Y4NiPd3As4 (Pm)

This crystal was modelled from YPdAs (Pnma) by replacing 25% of the Pd by Ni in an ordered pattern.

Method
We optimised the atoms and lattice with plane-wave PBEsol in VASP, keeping the symmetry. For comparison we relaxed it with the machine-learned potential SevenNet-l3i5 and r2SCAN (VASP).

Computing times, on virtual CPUs of a shared Intel Xeon server
Method | k-points | One run
PBEsol (VASP) | 5×8×4 | not given
r2SCAN (VASP) | 5×8×4 | not given
SevenNet-l3i5 | n/a | under 1 s on 1 CPU
PBEsol+DMFT (w2dynamics) | 8×6×4 | 14 min on 16 CPUs
One run is the wall time to compute the 12-atom cell from scratch, at fixed geometry with those k-points, plus any analysis of its bands, orbitals and charges, which differs between methods. DMFT's k-points and times are for primitive cells, which can have fewer atoms, and one run covers its bands and all the iterations of its loop.

The properties listed below are for a state with no moment on Ni.

Structure
data_Y4NiPd3As4
_symmetry_space_group_name_H-M 'Pm'
_symmetry_Int_Tables_number 6
_cell_length_a 6.916
_cell_length_b 4.081
_cell_length_c 7.735
_cell_angle_alpha 90
_cell_angle_beta 90.88
_cell_angle_gamma 90
loop_
_atom_site_label
_atom_site_fract_x
_atom_site_fract_y
_atom_site_fract_z
As1 0.7521 0.5 0.6329
As2 0.2452 0 0.3816
As3 0.7366 0 0.1026
As4 0.2657 0.5 0.8815
Y1 0.5286 0.5 0.3108
Y2 0.4773 0 0.6949
Y3 0.9796 0 0.8075
Y4 0.0221 0.5 0.1862
Ni1 0.6431 0.5 0.9439
Pd1 0.3553 0 0.0647
Pd2 0.8522 0 0.4326
Pd3 0.1421 0.5 0.5606

Stability
At 0 K, SevenNet-l3i5 finds no imaginary vibration in a supercell of 24 atoms.

Properties
Property | Method and value
Formation energy (eV/atom) | PBEsol gives −1.196, SevenNet-l3i5 gives −1.161, r2SCAN gives −1.264
Volume per atom (Å³) | PBEsol gives 18.19, SevenNet-l3i5 gives 19.10, r2SCAN gives 18.81
Bulk modulus (GPa) | SevenNet-l3i5 gives 106

It has no band gap in PBEsol. Dynamical mean-field theory (PBEsol+DMFT in w2dynamics; U = 8.5 eV and J = 0.93 eV on Ni d; U = 5.1 eV and J = 0.7 eV on Pd d; a static U of 2 eV on As p) describes the paramagnet at 600 K. Such results depend on U and J, and some true Mott insulators stay metals. The paramagnet is a Fermi liquid. It has a mass enhancement of 1.1 and no large unscreened d moment.